Relaxed structures: ZrNi2Zn3

In ZrNi2Zn3, every Zn atom was replaced by Cu, Cd, In or Hg. Each began in the structure of ZrNi2Zn3, and the atoms and the lattice relaxed within its symmetry.

ZrNi2Zn3 (P6/mmm), relaxed in PBEsol (GPAW):
{"group": "P6/mmm", "cell": {"a": 4.85, "c": 4.061}, "sites": [["Ni", "2c", "1/3", "2/3", 0], ["Zn", "3g", 0, 0.5, 0.5], ["Zr", "1a", 0, 0, 0]]}

ZrNi2Zn3 (P6/mmm), relaxed in vdW-DF2 (VASP):
{"group": "P6/mmm", "cell": {"a": 5.05, "c": 4.237}, "sites": [["Ni", "2c", "1/3", "2/3", 0], ["Zn", "3g", 0, 0.5, 0.5], ["Zr", "1a", 0, 0, 0]]}

ZrNi2Zn3 (P6/mmm), relaxed in LDA (SIESTA):
{"group": "P6/mmm", "cell": {"a": 4.776, "c": 4.005}, "sites": [["Ni", "2c", "1/3", "2/3", 0], ["Zn", "3g", 0, 0.5, 0.5], ["Zr", "1a", 0, 0, 0]]}

ZrNi2Cu3 (P6/mmm), relaxed in PBEsol (GPAW):
{"group": "P6/mmm", "cell": {"a": 4.723, "c": 4.032}, "sites": [["Cu", "3g", 0, 0.5, 0.5], ["Ni", "2c", "1/3", "2/3", 0], ["Zr", "1a", 0, 0, 0]]}

ZrNi2Cu3 (P6/mmm), relaxed in vdW-DF2 (VASP):
{"group": "P6/mmm", "cell": {"a": 4.887, "c": 4.228}, "sites": [["Cu", "3g", 0, 0.5, 0.5], ["Ni", "2c", "1/3", "2/3", 0], ["Zr", "1a", 0, 0, 0]]}

ZrNi2Cd3 (P6/mmm), unstable to distortion according to a learned potential, relaxed in r2SCAN (VASP):
{"group": "P6/mmm", "cell": {"a": 5.361, "c": 4.302}, "sites": [["Cd", "3g", 0, 0.5, 0.5], ["Ni", "2c", "1/3", "2/3", 0], ["Zr", "1a", 0, 0, 0]]}

ZrNi2Cd3 (P6/mmm), unstable to distortion according to a learned potential, relaxed in PBEsol (GPAW):
{"group": "P6/mmm", "cell": {"a": 5.296, "c": 4.264}, "sites": [["Cd", "3g", 0, 0.5, 0.5], ["Ni", "2c", "1/3", "2/3", 0], ["Zr", "1a", 0, 0, 0]]}

ZrNi2Cd3 (P6/mmm), unstable to distortion according to a learned potential, relaxed in vdW-DF2 (VASP):
{"group": "P6/mmm", "cell": {"a": 5.58, "c": 4.451}, "sites": [["Cd", "3g", 0, 0.5, 0.5], ["Ni", "2c", "1/3", "2/3", 0], ["Zr", "1a", 0, 0, 0]]}

ZrNi2Cd3 (P6/mmm), unstable to distortion according to a learned potential, relaxed in LDA (SIESTA):
{"group": "P6/mmm", "cell": {"a": 5.257, "c": 4.173}, "sites": [["Cd", "3g", 0, 0.5, 0.5], ["Ni", "2c", "1/3", "2/3", 0], ["Zr", "1a", 0, 0, 0]]}

ZrNi2In3 (P6/mmm), unstable to distortion according to a learned potential, relaxed in PBEsol (GPAW):
{"group": "P6/mmm", "cell": {"a": 5.532, "c": 4.068}, "sites": [["In", "3g", 0, 0.5, 0.5], ["Ni", "2c", "1/3", "2/3", 0], ["Zr", "1a", 0, 0, 0]]}

ZrNi2In3 (P6/mmm), unstable to distortion according to a learned potential, relaxed in vdW-DF2 (VASP):
{"group": "P6/mmm", "cell": {"a": 5.841, "c": 4.19}, "sites": [["In", "3g", 0, 0.5, 0.5], ["Ni", "2c", "1/3", "2/3", 0], ["Zr", "1a", 0, 0, 0]]}

ZrNi2Hg3 (P6/mmm), unstable to distortion according to a learned potential, relaxed in r2SCAN (VASP):
{"group": "P6/mmm", "cell": {"a": 5.535, "c": 4.195}, "sites": [["Hg", "3g", 0, 0.5, 0.5], ["Ni", "2c", "1/3", "2/3", 0], ["Zr", "1a", 0, 0, 0]]}

ZrNi2Hg3 (P6/mmm), unstable to distortion according to a learned potential, relaxed in PBEsol (GPAW):
{"group": "P6/mmm", "cell": {"a": 5.477, "c": 4.182}, "sites": [["Hg", "3g", 0, 0.5, 0.5], ["Ni", "2c", "1/3", "2/3", 0], ["Zr", "1a", 0, 0, 0]]}

ZrNi2Hg3 (P6/mmm), unstable to distortion according to a learned potential, relaxed in vdW-DF2 (VASP):
{"group": "P6/mmm", "cell": {"a": 5.815, "c": 4.35}, "sites": [["Hg", "3g", 0, 0.5, 0.5], ["Ni", "2c", "1/3", "2/3", 0], ["Zr", "1a", 0, 0, 0]]}

ZrNi2Hg3 (P6/mmm), unstable to distortion according to a learned potential, relaxed in LDA (SIESTA):
{"group": "P6/mmm", "cell": {"a": 5.363, "c": 4.104}, "sites": [["Hg", "3g", 0, 0.5, 0.5], ["Ni", "2c", "1/3", "2/3", 0], ["Zr", "1a", 0, 0, 0]]}

ZrNi2Cd3 (P6/mmm), held on the lattice of ZrNi2Zn3, spin-polarized, relaxed in r2SCAN (VASP):
{"group": "P6/mmm", "cell": {"a": 4.882, "c": 4.08}, "sites": [["Cd", "3g", 0, 0.5, 0.5], ["Ni", "2c", "1/3", "2/3", 0], ["Zr", "1a", 0, 0, 0]]}

ZrNi2Cd3 (P6/mmm), held on the lattice of ZrNi2Zn3, spin-polarized, relaxed in PBEsol (GPAW):
{"group": "P6/mmm", "cell": {"a": 4.85, "c": 4.061}, "sites": [["Cd", "3g", 0, 0.5, 0.5], ["Ni", "2c", "1/3", "2/3", 0], ["Zr", "1a", 0, 0, 0]]}

ZrNi2Cd3 (P6/mmm), held on the lattice of ZrNi2Zn3, spin-polarized, relaxed in vdW-DF2 (VASP):
{"group": "P6/mmm", "cell": {"a": 5.05, "c": 4.237}, "sites": [["Cd", "3g", 0, 0.5, 0.5], ["Ni", "2c", "1/3", "2/3", 0], ["Zr", "1a", 0, 0, 0]]}

ZrNi2Cd3 (P6/mmm), held on the lattice of ZrNi2Zn3, spin-polarized, relaxed in LDA (SIESTA):
{"group": "P6/mmm", "cell": {"a": 4.776, "c": 4.005}, "sites": [["Cd", "3g", 0, 0.5, 0.5], ["Ni", "2c", "1/3", "2/3", 0], ["Zr", "1a", 0, 0, 0]]}
